Crystal record: Ba2SiN2Cl2 (C2/m)

This crystal was derived from Sr2SiN2Cl2 (C2/m; itself made from Sr2CN2Cl2 by substitution) by replacing Sr by Ba.

Method
The geometry is from PBE (420 eV cutoff) under symmetry constraints. Single-point runs followed with the hybrid HSE06. Values from the machine-learned potential SevenNet-0 and r2SCAN+rVV10 follow a separate relaxation.

Computing times, on virtual CPUs of a shared Intel Xeon (Granite Rapids) server
Method | k-points | One run
PBE | 7×7×4 | 32 s on 1 CPU
r2SCAN+rVV10 | 7×7×4 | 57 s on 1 CPU
HSE06 | 4×4×2 | 5.2 min on 1 CPU
SevenNet-0 | n/a | under 1 s on 1 CPU
One run is the wall time to compute the 7-atom cell from scratch, at fixed geometry with those k-points, plus any analysis of its bands, orbitals and charges, which differs between methods.

Structure
The crystal is monoclinic (C2/m). Its primitive cell in extended XYZ format, in Å:
7
Lattice="5.543 -2.2595 -0.1328 5.543 2.2595 -0.1328 -1.3309 0 7.5211" pbc="T T T"
N 0.86 0 3.248
N 8.895 0 4.007
Si -0.665 0 3.761
Cl 3.961 0 1.126
Cl 5.794 0 6.13
Ba 7.208 0 1.81
Ba 2.547 0 5.446

Ba has 4 Cl at 3.20 to 3.32 and 3 N at 2.73 to 2.77 Å.

Properties
Band gap (eV): PBE gives 2.69, HSE06 gives 3.87, r2SCAN+rVV10 gives 3.13
Formation energy (eV/atom): PBE gives −1.391, SevenNet-0 gives −1.400, r2SCAN+rVV10 gives −1.658
Volume per atom (Å³): PBE gives 26.80, SevenNet-0 gives 26.64, r2SCAN+rVV10 gives 25.83
Mean static permittivity: PBE gives 10.4
Bulk modulus (GPa): PBE gives 32, SevenNet-0 gives 27, r2SCAN+rVV10 gives 37
Harmonic-mean electron mass (m_e): PBE gives 0.518, r2SCAN+rVV10 gives 0.499
Long-wavelength refractive index: PBE gives 1.87
Shear modulus (GPa): PBE gives 13, SevenNet-0 gives 10, r2SCAN+rVV10 gives 13

In PBE the gap is indirect; the valence edge is mainly N p.

Stability
At 0 K, PBE finds no imaginary vibration at the zone centre, though SevenNet-0 finds it unstable, with imaginary vibration in a supercell of 56 atoms (down to 44i cm⁻¹).